Relaxed structures: Al3Ni2

A uniaxial stress strained Al3Ni2 along [0001]. Positive strain is tensile. The atoms and the rest of the lattice relaxed, so that the only stress is the imposed one.

Al3Ni2 (P-3m1), -0.8% uniaxial strain along [0001], relaxed in PBE (VASP):
{"group": "P-3m1", "cell": {"a": 4.048, "c": 4.867}, "sites": [["Al", "1a", 0, 0, 0], ["Al", "2d", "1/3", "2/3", 0.6473], ["Ni", "2d", "1/3", "2/3", 0.1463]]}

Al3Ni2 (P-3m1), +0.8% uniaxial strain along [0001], relaxed in PBE (VASP):
{"group": "P-3m1", "cell": {"a": 4.036, "c": 4.945}, "sites": [["Al", "1a", 0, 0, 0], ["Al", "2d", "1/3", "2/3", 0.648], ["Ni", "2d", "1/3", "2/3", 0.1469]]}

Al3Ni2 (P-3m1), +1.6% uniaxial strain along [0001], relaxed in PBE (VASP):
{"group": "P-3m1", "cell": {"a": 4.03, "c": 4.985}, "sites": [["Al", "1a", 0, 0, 0], ["Al", "2d", "1/3", "2/3", 0.6484], ["Ni", "2d", "1/3", "2/3", 0.1472]]}

Al3Ni2 (P-3m1), +1.6% uniaxial strain along [0001], other dimensions held, relaxed in PBE (VASP):
{"group": "P-3m1", "cell": {"a": 4.042, "c": 4.985}, "sites": [["Al", "1a", 0, 0, 0], ["Al", "2d", "1/3", "2/3", 0.6485], ["Ni", "2d", "1/3", "2/3", 0.147]]}
